Relaxed structures: AuCuSn2

The outermost plane of Sn on both faces of a (010) film of AuCuSn2 was replaced by Si, In or Pb. The film has 16 atoms in its cell. They relaxed, at the in-plane lattice that an earlier step gave it.

A (010) film of AuCuSn2, about 11 Å thick ({0001} on the underlying hexagonal axes), relaxed in PBE:
16
Lattice="7.4524 0 0 0 4.3417 0 0 0 23.4536" pbc="T T F"
Sn 2.602 0 6.54
Au 0.04 0 7.677
Cu 3.677 2.171 7.749
Sn 4.854 0 8.868
Sn 1.295 2.171 8.984
Cu 3.856 2.171 10.263
Au 7.246 0 10.544
Sn 2.513 0 11.44
Sn 6.24 2.171 12.014
Au 3.52 2.171 12.909
Cu 0.13 0 13.191
Sn 5.021 0 14.47
Sn 1.127 2.171 14.585
Cu 7.404 0 15.705
Au 3.767 2.171 15.776
Sn 6.328 2.171 16.914

A (010) film of AuCuSn2, about 11 Å thick ({0001} on the underlying hexagonal axes), with Si for the outermost Sn, relaxed in PBE:
16
Lattice="7.4524 0 0 0 4.3417 0 0 0 23.3733" pbc="T T F"
Si 2.605 0 7.032
Au 0.195 0 7.624
Cu 3.472 2.171 7.646
Sn 4.98 0 8.664
Sn 1.21 2.171 9.119
Cu 3.927 2.171 10.123
Au 7.2 0 10.579
Sn 2.494 0 11.376
Sn 6.221 2.171 11.997
Au 3.474 2.171 12.794
Cu 0.201 0 13.25
Sn 4.936 0 14.254
Sn 1.253 2.171 14.709
Cu 7.198 0 15.727
Au 3.921 2.171 15.749
Si 6.331 2.171 16.341

A (010) film of AuCuSn2, about 11 Å thick ({0001} on the underlying hexagonal axes), with In for the outermost Sn, relaxed in PBE:
16
Lattice="7.4524 0 0 0 4.3417 0 0 0 23.3733" pbc="T T F"
In 2.6 0 6.629
Au 7.427 0 7.576
Cu 3.762 2.171 7.77
Sn 4.932 0 8.911
Sn 1.191 2.171 8.932
Cu 3.832 2.171 10.21
Au 7.279 0 10.527
Sn 2.513 0 11.386
Sn 6.239 2.171 11.988
Au 3.553 2.171 12.847
Cu 0.106 0 13.164
Sn 4.917 0 14.442
Sn 1.206 2.171 14.462
Cu 0.036 0 15.604
Au 3.701 2.171 15.798
In 6.326 2.171 16.745

A (010) film of AuCuSn2, about 11 Å thick ({0001} on the underlying hexagonal axes), with Pb for the outermost Sn, relaxed in PBE:
16
Lattice="7.4524 0 0 0 4.3417 0 0 0 23.3733" pbc="T T F"
Pb 2.623 0 6.292
Au 0.017 0 7.62
Cu 3.721 2.171 7.754
Sn 4.845 0 8.852
Sn 1.292 2.171 8.876
Cu 3.841 2.171 10.258
Au 7.246 0 10.486
Sn 2.499 0 11.41
Sn 6.225 2.171 11.964
Au 3.519 2.171 12.887
Cu 0.115 0 13.116
Sn 5.018 0 14.497
Sn 1.119 2.171 14.521
Cu 7.447 0 15.62
Au 3.743 2.171 15.754
Pb 6.349 2.171 17.081
